Relaxed structures: CsMnI3

In CsMnI3, every Mn atom was replaced by Mg or Ni. Each began in the structure of CsMnI3, and the atoms and the lattice relaxed within its symmetry.

CsMnI3 (P63/mmc), spin-polarized, relaxed in PBEsol (SIESTA):
{"group": "P6_3/mmc", "cell": {"a": 7.958, "c": 6.644}, "sites": [["Cs", "2d", "1/3", "2/3", 0.75], ["I", "6h", 0.1671, 0.3341, 0.25], ["Mn", "2a", 0, 0, 0]]}

CsMgI3 (P63/mmc), relaxed in PBEsol (SIESTA):
{"group": "P6_3/mmc", "cell": {"a": 8.017, "c": 6.891}, "sites": [["Cs", "2d", "1/3", "2/3", 0.75], ["I", "6h", 0.1686, 0.3372, 0.25], ["Mg", "2a", 0, 0, 0]]}

CsNiI3 (P63/mmc), spin-polarized, relaxed in r2SCAN (VASP):
{"group": "P6_3/mmc", "cell": {"a": 8.123, "c": 6.756}, "sites": [["Cs", "2d", "1/3", "2/3", 0.75], ["I", "6h", 0.1564, 0.3127, 0.25], ["Ni", "2a", 0, 0, 0]]}

CsNiI3 (P63/mmc), spin-polarized, relaxed in PBE (VASP):
{"group": "P6_3/mmc", "cell": {"a": 8.201, "c": 6.806}, "sites": [["Cs", "2d", "1/3", "2/3", 0.75], ["I", "6h", 0.1537, 0.3074, 0.25], ["Ni", "2a", 0, 0, 0]]}

CsNiI3 (started in P63/mmc), spin-polarized, relaxed in PBEsol (SIESTA):
{"group": "P-3m1", "cell": {"a": 7.795, "c": 6.409}, "sites": [["Cs", "2d", "1/3", "2/3", 0.7502], ["I", "6i", 0.1608, 0.3215, 0.25], ["Ni", "1a", 0, 0, 0], ["Ni", "1b", 0, 0, 0.5]]}

CsMgI3 (P63/mmc), held on the lattice of CsMnI3, relaxed in r2SCAN (VASP):
{"group": "P6_3/mmc", "cell": {"a": 8.284, "c": 6.946}, "sites": [["Cs", "2d", "1/3", "2/3", 0.75], ["I", "6h", 0.1633, 0.3267, 0.25], ["Mg", "2a", 0, 0, 0]]}

CsMgI3 (P63/mmc), held on the lattice of CsMnI3, relaxed in PBE (VASP):
{"group": "P6_3/mmc", "cell": {"a": 8.376, "c": 6.961}, "sites": [["Cs", "2d", "1/3", "2/3", 0.75], ["I", "6h", 0.1624, 0.3248, 0.25], ["Mg", "2a", 0, 0, 0]]}

CsMgI3 (P63/mmc), held on the lattice of CsMnI3, relaxed in PBEsol (SIESTA):
{"group": "P6_3/mmc", "cell": {"a": 7.957, "c": 6.643}, "sites": [["Cs", "2d", "1/3", "2/3", 0.75], ["I", "6h", 0.1709, 0.3418, 0.25], ["Mg", "2a", 0, 0, 0]]}
